Relaxed structures: K2AlTlTe4

In K2AlTlTe4, every Tl atom was replaced by Ga or In. Each began in the structure of K2AlTlTe4, and the atoms and the lattice relaxed within its symmetry.

K2AlTlTe4 (I-42m), relaxed in r2SCAN (our DFT code):
{"group": "I-42m", "cell": {"a": 8.694, "c": 7.288}, "sites": [["Al", "2b", 0, 0, 0.5], ["K", "4c", 0, 0.5, 0], ["Te", "8i", 0.1702, 0.1702, 0.2737], ["Tl", "2a", 0, 0, 0]]}

K2AlTlTe4 (I-42m), relaxed in WC (GPAW):
{"group": "I-42m", "cell": {"a": 8.521, "c": 7.163}, "sites": [["Al", "2b", 0, 0, 0.5], ["K", "4c", 0, 0.5, 0], ["Te", "8i", 0.175, 0.175, 0.2722], ["Tl", "2a", 0, 0, 0]]}

K2AlTlTe4 (I-42m), relaxed in r2SCAN+D3(BJ)-ATM (our DFT code):
{"group": "I-42m", "cell": {"a": 8.598, "c": 7.238}, "sites": [["Al", "2b", 0, 0, 0.5], ["K", "4c", 0, 0.5, 0], ["Te", "8i", 0.1722, 0.1722, 0.2735], ["Tl", "2a", 0, 0, 0]]}

K2AlGaTe4 (I-42m), relaxed in PBEsol (VASP):
{"group": "I-42m", "cell": {"a": 8.483, "c": 6.909}, "sites": [["Al", "2a", 0, 0, 0], ["Ga", "2b", 0, 0, 0.5], ["K", "4c", 0, 0.5, 0], ["Te", "8i", 0.168, 0.168, 0.75]]}

K2AlGaTe4 (I-42m), relaxed in BEEF-vdW (VASP):
{"group": "I-42m", "cell": {"a": 8.787, "c": 7.095}, "sites": [["Al", "2a", 0, 0, 0], ["Ga", "2b", 0, 0, 0.5], ["K", "4c", 0, 0.5, 0], ["Te", "8i", 0.163, 0.163, 0.7522]]}

K2AlGaTe4 (I-42m), relaxed in r2SCAN+D3(BJ)-ATM (our DFT code):
{"group": "I-42m", "cell": {"a": 8.556, "c": 6.943}, "sites": [["Al", "2a", 0, 0, 0], ["Ga", "2b", 0, 0, 0.5], ["K", "4c", 0, 0.5, 0], ["Te", "8i", 0.1653, 0.1653, 0.7504]]}

K2AlGaTe4 (I-42m), relaxed in HSE06 (our DFT code):
{"group": "I-42m", "cell": {"a": 8.674, "c": 6.988}, "sites": [["Al", "2a", 0, 0, 0], ["Ga", "2b", 0, 0, 0.5], ["K", "4c", 0, 0.5, 0], ["Te", "8i", 0.1625, 0.1625, 0.7508]]}

K2AlGaTe4 (I-42m), relaxed in LDA (CP2K):
{"group": "I-42m", "cell": {"a": 8.351, "c": 6.84}, "sites": [["Al", "2b", 0, 0, 0.5], ["Ga", "2a", 0, 0, 0], ["K", "4c", 0, 0.5, 0], ["Te", "8i", 0.1698, 0.1698, 0.2507]]}

K2AlInTe4 (I-42m), relaxed in r2SCAN (our DFT code):
{"group": "I-42m", "cell": {"a": 8.698, "c": 7.199}, "sites": [["Al", "2b", 0, 0, 0.5], ["In", "2a", 0, 0, 0], ["K", "4c", 0, 0.5, 0], ["Te", "8i", 0.168, 0.168, 0.2669]]}

K2AlInTe4 (I-42m), relaxed in WC (GPAW):
{"group": "I-42m", "cell": {"a": 8.519, "c": 7.099}, "sites": [["Al", "2b", 0, 0, 0.5], ["In", "2a", 0, 0, 0], ["K", "4c", 0, 0.5, 0], ["Te", "8i", 0.1727, 0.1727, 0.2659]]}

K2AlInTe4 (I-42m), relaxed in BEEF-vdW (VASP):
{"group": "I-42m", "cell": {"a": 8.833, "c": 7.308}, "sites": [["Al", "2b", 0, 0, 0.5], ["In", "2a", 0, 0, 0], ["K", "4c", 0, 0.5, 0], ["Te", "8i", 0.1676, 0.1676, 0.2685]]}

K2AlInTe4 (I-42m), relaxed in r2SCAN+D3(BJ)-ATM (our DFT code):
{"group": "I-42m", "cell": {"a": 8.602, "c": 7.154}, "sites": [["Al", "2b", 0, 0, 0.5], ["In", "2a", 0, 0, 0], ["K", "4c", 0, 0.5, 0], ["Te", "8i", 0.17, 0.17, 0.2668]]}

K2AlInTe4 (I-42m), relaxed in HSE06 (our DFT code):
{"group": "I-42m", "cell": {"a": 8.723, "c": 7.193}, "sites": [["Al", "2b", 0, 0, 0.5], ["In", "2a", 0, 0, 0], ["K", "4c", 0, 0.5, 0], ["Te", "8i", 0.1668, 0.1668, 0.2669]]}

K2AlInTe4 (I-42m), relaxed in LDA (CP2K):
{"group": "I-42m", "cell": {"a": 8.398, "c": 7.036}, "sites": [["Al", "2b", 0, 0, 0.5], ["In", "2a", 0, 0, 0], ["K", "4c", 0, 0.5, 0], ["Te", "8i", 0.1745, 0.1745, 0.267]]}
